Relaxed structures: BaIrNiGa

In BaIrNiGa, every Ir atom was replaced by Cu, Zn or Au. Each began in the structure of BaIrNiGa, and the atoms and the lattice relaxed within its symmetry.

BaIrNiGa (R3m), relaxed in PBEsol (our DFT code):
{"group": "R3m", "cell": {"a": 4.244, "c": 16.624}, "sites": [["Ba", "3a", 0, 0, 0.9995], ["Ga", "3a", 0, 0, 0.8088], ["Ir", "3a", 0, 0, 0.5003], ["Ni", "3a", 0, 0, 0.1882]]}

BaIrNiGa (R3m), relaxed in LDA (GPAW):
{"group": "R3m", "cell": {"a": 4.205, "c": 16.527}, "sites": [["Ba", "3a", 0, 0, 0.9986], ["Ga", "3a", 0, 0, 0.8077], ["Ir", "3a", 0, 0, 0.5016], ["Ni", "3a", 0, 0, 0.189]]}

BaIrNiGa (R3m), relaxed in GAM (VASP):
{"group": "R3m", "cell": {"a": 4.388, "c": 16.886}, "sites": [["Ba", "3a", 0, 0, 0.0057], ["Ga", "3a", 0, 0, 0.8123], ["Ir", "3a", 0, 0, 0.493], ["Ni", "3a", 0, 0, 0.1859]]}

BaIrNiGa (R3m), relaxed in r2SCAN+rVV10 (our DFT code):
{"group": "R3m", "cell": {"a": 4.247, "c": 16.82}, "sites": [["Ba", "3a", 0, 0, 0.9993], ["Ga", "3a", 0, 0, 0.8092], ["Ir", "3a", 0, 0, 0.5001], ["Ni", "3a", 0, 0, 0.1883]]}

BaIrNiGa (R3m), relaxed in HSE06 (our DFT code):
{"group": "R3m", "cell": {"a": 4.281, "c": 16.918}, "sites": [["Ba", "3a", 0, 0, 0.0017], ["Ga", "3a", 0, 0, 0.8125], ["Ir", "3a", 0, 0, 0.4967], ["Ni", "3a", 0, 0, 0.1861]]}

BaCuNiGa (R3m), relaxed in r2SCAN (our DFT code):
{"group": "R3m", "cell": {"a": 4.218, "c": 17.064}, "sites": [["Ba", "3a", 0, 0, 0.0009], ["Cu", "3a", 0, 0, 0.495], ["Ga", "3a", 0, 0, 0.1876], ["Ni", "3a", 0, 0, 0.8197]]}

BaCuNiGa (R3m), relaxed in PBEsol (our DFT code):
{"group": "R3m", "cell": {"a": 4.194, "c": 16.722}, "sites": [["Ba", "3a", 0, 0, 0.0006], ["Cu", "3a", 0, 0, 0.4949], ["Ga", "3a", 0, 0, 0.1882], ["Ni", "3a", 0, 0, 0.8194]]}

BaCuNiGa (R3m), relaxed in GAM (VASP):
{"group": "R3m", "cell": {"a": 4.347, "c": 17.514}, "sites": [["Ba", "3a", 0, 0, 0.001], ["Cu", "3a", 0, 0, 0.4964], ["Ga", "3a", 0, 0, 0.1885], ["Ni", "3a", 0, 0, 0.8172]]}

BaCuNiGa (R3m), relaxed in HSE06 (our DFT code):
{"group": "R3m", "cell": {"a": 4.276, "c": 17.01}, "sites": [["Ba", "3a", 0, 0, 0.0014], ["Cu", "3a", 0, 0, 0.5032], ["Ga", "3a", 0, 0, 0.8144], ["Ni", "3a", 0, 0, 0.1779]]}

BaCuNiGa (R3m), relaxed in LDA (SIESTA):
{"group": "R3m", "cell": {"a": 4.138, "c": 16.445}, "sites": [["Ba", "3a", 0, 0, 0.9982], ["Cu", "3a", 0, 0, 0.5053], ["Ga", "3a", 0, 0, 0.8099], ["Ni", "3a", 0, 0, 0.1834]]}

BaZnNiGa (R3m), relaxed in PBEsol (our DFT code):
{"group": "R3m", "cell": {"a": 4.234, "c": 17.148}, "sites": [["Ba", "3a", 0, 0, 0.0024], ["Ga", "3a", 0, 0, 0.1925], ["Ni", "3a", 0, 0, 0.8217], ["Zn", "3a", 0, 0, 0.4865]]}

BaZnNiGa (R3m), relaxed in LDA (GPAW):
{"group": "R3m", "cell": {"a": 4.179, "c": 17.033}, "sites": [["Ba", "3a", 0, 0, 0.0031], ["Ga", "3a", 0, 0, 0.1927], ["Ni", "3a", 0, 0, 0.8215], ["Zn", "3a", 0, 0, 0.4859]]}

BaZnNiGa (R3m), relaxed in GAM (VASP):
{"group": "R3m", "cell": {"a": 4.399, "c": 17.797}, "sites": [["Ba", "3a", 0, 0, 0.0029], ["Ga", "3a", 0, 0, 0.1915], ["Ni", "3a", 0, 0, 0.8213], ["Zn", "3a", 0, 0, 0.4875]]}

BaZnNiGa (R3m), relaxed in r2SCAN+rVV10 (our DFT code):
{"group": "R3m", "cell": {"a": 4.236, "c": 17.375}, "sites": [["Ba", "3a", 0, 0, 0.003], ["Ga", "3a", 0, 0, 0.1928], ["Ni", "3a", 0, 0, 0.8202], ["Zn", "3a", 0, 0, 0.4872]]}

BaZnNiGa (R3m), relaxed in HSE06 (our DFT code):
{"group": "R3m", "cell": {"a": 4.32, "c": 17.361}, "sites": [["Ba", "3a", 0, 0, 0], ["Ga", "3a", 0, 0, 0.8101], ["Ni", "3a", 0, 0, 0.1767], ["Zn", "3a", 0, 0, 0.51]]}

BaAuNiGa (R3m), relaxed in PBEsol (our DFT code):
{"group": "R3m", "cell": {"a": 4.391, "c": 16.519}, "sites": [["Au", "3a", 0, 0, 0.5111], ["Ba", "3a", 0, 0, 0.9985], ["Ga", "3a", 0, 0, 0.8055], ["Ni", "3a", 0, 0, 0.1817]]}

BaAuNiGa (R3m), relaxed in GAM (VASP):
{"group": "R3m", "cell": {"a": 4.575, "c": 16.799}, "sites": [["Au", "3a", 0, 0, 0.4855], ["Ba", "3a", 0, 0, 0.0055], ["Ga", "3a", 0, 0, 0.1981], ["Ni", "3a", 0, 0, 0.8139]]}

BaAuNiGa (R3m), relaxed in HSE06 (our DFT code):
{"group": "R3m", "cell": {"a": 4.453, "c": 16.79}, "sites": [["Au", "3a", 0, 0, 0.4939], ["Ba", "3a", 0, 0, 0.9993], ["Ga", "3a", 0, 0, 0.1908], ["Ni", "3a", 0, 0, 0.8191]]}

BaAuNiGa (R3m), relaxed in LDA (SIESTA):
{"group": "R3m", "cell": {"a": 4.349, "c": 16.215}, "sites": [["Au", "3a", 0, 0, 0.4895], ["Ba", "3a", 0, 0, 0.0021], ["Ga", "3a", 0, 0, 0.1964], ["Ni", "3a", 0, 0, 0.8152]]}

BaCuNiGa (R3m), held on the lattice of BaIrNiGa, relaxed in r2SCAN (our DFT code):
{"group": "R3m", "cell": {"a": 4.266, "c": 16.942}, "sites": [["Ba", "3a", 0, 0, 0.9998], ["Cu", "3a", 0, 0, 0.4957], ["Ga", "3a", 0, 0, 0.1869], ["Ni", "3a", 0, 0, 0.8207]]}

BaCuNiGa (R3m), held on the lattice of BaIrNiGa, relaxed in PBEsol (our DFT code):
{"group": "R3m", "cell": {"a": 4.244, "c": 16.624}, "sites": [["Ba", "3a", 0, 0, 0.0004], ["Cu", "3a", 0, 0, 0.5043], ["Ga", "3a", 0, 0, 0.8126], ["Ni", "3a", 0, 0, 0.1796]]}

BaCuNiGa (R3m), held on the lattice of BaIrNiGa, relaxed in GAM (VASP):
{"group": "R3m", "cell": {"a": 4.388, "c": 16.882}, "sites": [["Ba", "3a", 0, 0, 0.0007], ["Cu", "3a", 0, 0, 0.4956], ["Ga", "3a", 0, 0, 0.191], ["Ni", "3a", 0, 0, 0.8159]]}

BaCuNiGa (R3m), held on the lattice of BaIrNiGa, relaxed in HSE06 (our DFT code):
{"group": "R3m", "cell": {"a": 4.282, "c": 16.914}, "sites": [["Ba", "3a", 0, 0, 0.0016], ["Cu", "3a", 0, 0, 0.5032], ["Ga", "3a", 0, 0, 0.8142], ["Ni", "3a", 0, 0, 0.1779]]}

BaCuNiGa (R3m), held on the lattice of BaIrNiGa, relaxed in LDA (SIESTA):
{"group": "R3m", "cell": {"a": 4.201, "c": 16.39}, "sites": [["Ba", "3a", 0, 0, 0.0005], ["Cu", "3a", 0, 0, 0.4956], ["Ga", "3a", 0, 0, 0.1886], ["Ni", "3a", 0, 0, 0.8184]]}
